Relaxed structures: Cs2InAlBr4Cl2

Films of Cs2InAlBr4Cl2 with (100) faces were cut to different thicknesses. Each has the bulk's composition, and bare surfaces. Indices refer to the conventional cell of the ordered crystal (I4/mmm). The in-plane lattice was held at the bulk's, and all atoms relaxed.

Cs2InAlBr4Cl2 (I4/mmm), relaxed in PBEsol (VASP):
{"group": "I4/mmm", "cell": {"a": 7.904, "c": 10.565}, "sites": [["Al", "2a", 0, 0, 0], ["Br", "8h", 0.2263, 0.2263, 0], ["Cl", "4e", 0, 0, 0.2177], ["Cs", "4d", 0, 0.5, 0.25], ["In", "2b", 0, 0, 0.5]]}

The (100) surface of Cs2InAlBr4Cl2 (I4/mmm), 7.9 Å film, relaxed in PBEsol (VASP) (doubtful: the cells may differ in a second way, such as a distortion that only some of them made, so their differences needn't come from the stated change):
20
Lattice="10.5643 0 0 0 7.9047 0 0 0 20.5301" pbc="T T F"
Br 5.282 1.969 6.164
Br 5.282 5.936 6.164
Al 5.282 3.952 7.348
In 0 3.952 7.451
Cl 3.411 3.952 8.45
Cl 7.154 3.952 8.45
Cs 2.972 0 8.767
Cs 7.593 0 8.767
Br 0 2.039 9.501
Br 0 5.865 9.501
Br 5.282 1.913 11.029
Br 5.282 5.992 11.029
Cs 2.311 3.952 11.763
Cs 8.254 3.952 11.763
Cl 1.872 0 12.08
Cl 8.693 0 12.08
In 5.282 0 13.079
Al 0 0 13.182
Br 0 1.984 14.366
Br 0 5.921 14.366

The (100) surface of Cs2InAlBr4Cl2 (I4/mmm), 11.9 Å film, relaxed in PBEsol (VASP) (doubtful: the cell's symmetry or starting geometry may have kept it from a lower structure):
30
Lattice="10.5643 0 0 0 7.9047 0 0 0 24.4806" pbc="T T F"
Br 5.282 2.119 6.674
Br 5.282 5.786 6.674
Al 5.282 3.952 8.238
In 0 3.952 8.269
Cs 2.979 0 8.532
Cs 7.585 0 8.532
Cl 2.932 3.952 8.496
Cl 7.633 3.952 8.496
Br 5.282 2.21 10.224
Br 5.282 5.695 10.224
Br 0 1.804 10.395
Br 0 6.1 10.395
Al 0 0 12.24
Cl 2.255 0 12.24
In 5.282 0 12.24
Cl 8.309 0 12.24
Cs 2.695 3.952 12.24
Cs 7.869 3.952 12.24
Br 0 1.804 14.086
Br 0 6.1 14.086
Br 5.282 2.21 14.257
Br 5.282 5.695 14.257
Cs 2.979 0 15.948
Cs 7.585 0 15.948
Cl 2.932 3.952 15.985
Cl 7.633 3.952 15.985
In 0 3.952 16.211
Al 5.282 3.952 16.242
Br 5.282 2.119 17.807
Br 5.282 5.786 17.807

The (100) surface of Cs2InAlBr4Cl2 (I4/mmm), 15.8 Å film, relaxed in PBEsol (VASP) (doubtful: the cells may differ in a second way, such as a distortion that only some of them made, so their differences needn't come from the stated change):
40
Lattice="10.5643 0 0 0 7.9047 0 0 0 28.4311" pbc="T T F"
Br 5.282 1.968 4.671
Br 5.282 5.937 4.671
Al 5.282 3.952 5.855
In 0 3.952 5.968
Cl 3.41 3.952 6.955
Cl 7.155 3.952 6.955
Cs 2.975 0 7.278
Cs 7.589 0 7.278
Br 0 2.039 8.02
Br 0 5.865 8.02
Br 5.282 1.907 9.541
Br 5.282 5.998 9.541
Cs 2.335 3.952 10.278
Cs 8.229 3.952 10.278
Cl 1.866 0 10.614
Cl 8.698 0 10.614
In 5.282 0 11.618
Al 0 0 11.718
Br 0 1.973 12.928
Br 0 5.932 12.928
Br 5.282 1.979 15.503
Br 5.282 5.925 15.503
Al 5.282 3.952 16.713
In 0 3.952 16.813
Cl 3.416 3.952 17.817
Cl 7.148 3.952 17.817
Cs 2.947 0 18.153
Cs 7.617 0 18.153
Br 0 2.046 18.89
Br 0 5.859 18.89
Br 5.282 1.913 20.412
Br 5.282 5.992 20.412
Cs 2.307 3.952 21.153
Cs 8.257 3.952 21.153
Cl 1.873 0 21.476
Cl 8.692 0 21.476
In 5.282 0 22.463
Al 0 0 22.576
Br 0 1.984 23.76
Br 0 5.92 23.76
